Relaxed structures: ZnSe

Films of ZnSe with (10-10) faces were cut to different thicknesses. Each has the bulk's composition, and bare surfaces. The in-plane lattice was held at the bulk's, and all atoms relaxed.

The (10-10) surface of ZnSe (P63mc), 7.0 Å film, relaxed in r2SCAN (VASP):
8
Lattice="3.9988 0 0 0 6.5712 0 0 0 17.6688" pbc="T T F"
Se 1.999 4.111 6.311
Zn 1.999 6.298 7.126
Zn 0 3.454 7.519
Se 0 0.922 7.735
Se 0 4.208 9.934
Zn 0 0.168 10.15
Zn 1.999 3.012 10.543
Se 1.999 0.826 11.358

The (10-10) surface of ZnSe (P63mc), 10.5 Å film, relaxed in r2SCAN (VASP):
12
Lattice="3.9988 0 0 0 6.5712 0 0 0 21.1704" pbc="T T F"
Se 1.999 4.063 6.345
Zn 1.999 6.258 7.121
Zn 0 3.428 7.571
Se 0 0.893 7.72
Se 0 4.177 9.955
Zn 0 0.073 10.072
Zn 1.999 3.359 11.098
Se 1.999 0.891 11.216
Se 1.999 4.179 13.45
Zn 1.999 0.142 13.6
Zn 0 2.973 14.05
Se 0 0.777 14.826

The (10-10) surface of ZnSe (P63mc), 14.0 Å film, relaxed in r2SCAN (VASP):
16
Lattice="3.9988 0 0 0 6.5712 0 0 0 24.672" pbc="T T F"
Se 1.999 4.037 6.361
Zn 1.999 6.233 7.133
Zn 0 3.411 7.594
Se 0 0.873 7.727
Se 0 4.158 9.976
Zn 0 0.049 10.074
Zn 1.999 3.352 11.135
Se 1.999 0.886 11.212
Zn 1.999 0.066 13.537
Se 1.999 4.172 13.46
Zn 0 3.334 14.598
Se 0 0.873 14.696
Se 0 4.159 16.945
Zn 0 0.125 17.078
Zn 1.999 2.947 17.539
Se 1.999 0.752 18.311
